Magnetic moments of Eu2Hg6Zn3 (R-3c)

The starting structure is that of Sr2Au6Zn3 (R-3c), with Sr replaced by Eu, and Au replaced by Hg.

VASP relaxed the atoms and the lattice in PBE+U, with PBE PAW potentials (Zn, Eu, Hg), a 520 eV cutoff, Gaussian smearing of 0.1 eV, U = 6 eV on Eu f and 4×4×4 k-points along the computed cell's own vectors. The spins are collinear and spin–orbit coupling is left out, so no moment has an orbital part. An atom's moment is the part within a sphere round it, so the atoms' moments needn't add up to the cell's. In a test, a search of spin orders like the one below ended with antiparallel spins for three in four known antiferromagnets, and with parallel ones for seven in eight ferromagnets.

Computing times, on virtual CPUs of a shared Intel Xeon server
Method | k-points | Work | Runs | Total CPU time
PBE+U (VASP) | 4×4×4 | 1 cell of 22 atoms, relaxed | 5 | 30 h
A total includes any relaxation, mostly from another method's geometry, and further runs for band edges, spin states, other properties or references, whose cells and meshes can differ.

The PBE+U formation energy is against the pure elements, each relaxed by the same method, and has no fitted corrections. In a test on known compounds, such values lay typically 0.05 eV per atom from measured enthalpies, and over 0.18 in one case of ten. It doesn't show whether the crystal is stable against other compounds.

The crystal is trigonal (R-3c). Its 22-atom cell in POSCAR format:
Eu2Hg6Zn3
1.0
4.6062 2.6594 7.2729
-4.6062 2.6594 7.2729
0 -5.3188 7.2729
Zn Eu Hg
6 4 12
Direct
0.5875 0.75 0.9125
0.9125 0.5875 0.75
0.75 0.9125 0.5875
0.4125 0.25 0.0875
0.0875 0.4125 0.25
0.25 0.0875 0.4125
0.9029 0.9029 0.9029
0.4029 0.4029 0.4029
0.0971 0.0971 0.0971
0.5971 0.5971 0.5971
0.4899 0.8452 0.2005
0.2005 0.4899 0.8452
0.8452 0.2005 0.4899
0.7005 0.3452 0.9899
0.9899 0.7005 0.3452
0.3452 0.9899 0.7005
0.5101 0.1548 0.7995
0.7995 0.5101 0.1548
0.1548 0.7995 0.5101
0.2995 0.6548 0.0101
0.0101 0.2995 0.6548
0.6548 0.0101 0.2995

Spin moments in μB, in the same order of atoms:
PBE+U: 0.00 0.00 0.00 0.00 0.00 0.00 6.76 6.76 6.76 6.76 0.00 0.00 0.00 0.00 0.00 0.00 0.00 0.00 0.00 0.00 0.00 0.00

Property | Method and value
Net spin moment of the 22-atom cell | PBE+U gives 28.95 μB
Formation energy | PBE+U gives −0.260 eV/atom
Volume | PBE+U gives 24.30 Å³ per atom

In PBE+U the state given has parallel spins, and no gap or one of under 0.1 eV. Its spins started with sizes of 7 μB on Eu. The crystal was first relaxed from a start with parallel spins, and two other patterns of signs were then tried at that geometry. The first state is the one given. The nearest other had antiparallel spins that cancel, and lay 2 meV per atom of Eu above it. So small a difference leaves the true order open. The relaxation kept the symmetry of the atoms and their starting spins. Any distortions of under 0.02 Å were then averaged out.